Relaxed structures: Ag3Ge

In Ag3Ge, a fraction x of the Ag atoms was replaced by Au. Every composition used one cell of 8 atoms with 6 of these sites, and the atoms and the lattice relaxed.

Ag3Ge (P63/mmc), relaxed in PBEsol (VASP):
{"group": "P6_3/mmc", "cell": {"a": 5.776, "c": 4.644}, "sites": [["Ag", "6h", 0.167, 0.334, 0.75], ["Ge", "2c", "1/3", "2/3", 0.25]]}

Au3Ge (P63/mmc), relaxed in PBEsol (VASP):
{"group": "P6_3/mmc", "cell": {"a": 5.689, "c": 4.939}, "sites": [["Au", "6h", 0.1665, 0.3331, 0.75], ["Ge", "2c", "1/3", "2/3", 0.25]]}
